Relaxed structures: SbSI

Biaxial strain was applied to SbSI in the (001) plane. Positive strain is tensile. The atoms and the rest of the lattice relaxed, so that the only stress is the imposed one.

SbSI (Pnma), -1% biaxial strain in the (001) plane, relaxed in PBE+D3(BJ) (VASP):
{"group": "Pnma", "cell": {"a": 8.349, "b": 4.016, "c": 10.194}, "sites": [["I", "4c", 0.0107, 0.25, 0.3284], ["S", "4c", 0.1597, 0.75, 0.0486], ["Sb", "4c", 0.127, 0.25, 0.877]]}

SbSI (Pnma), +1% biaxial strain in the (001) plane, relaxed in PBE+D3(BJ) (VASP):
{"group": "Pnma", "cell": {"a": 8.518, "b": 4.097, "c": 10.022}, "sites": [["I", "4c", 0.0084, 0.25, 0.3302], ["S", "4c", 0.1562, 0.75, 0.0483], ["Sb", "4c", 0.1238, 0.25, 0.8758]]}

SbSI (Pnma), +2% biaxial strain in the (001) plane, relaxed in PBE+D3(BJ) (VASP):
{"group": "Pnma", "cell": {"a": 8.602, "b": 4.138, "c": 9.946}, "sites": [["I", "4c", 0.0072, 0.25, 0.331], ["S", "4c", 0.1546, 0.75, 0.0481], ["Sb", "4c", 0.122, 0.25, 0.8752]]}

SbSI (Pnma), +2% biaxial strain in the (001) plane, other dimensions held, relaxed in PBE+D3(BJ) (VASP):
{"group": "Pnma", "cell": {"a": 8.602, "b": 4.138, "c": 10.104}, "sites": [["I", "4c", 0.0096, 0.25, 0.3283], ["S", "4c", 0.1557, 0.75, 0.0457], ["Sb", "4c", 0.1196, 0.25, 0.8755]]}
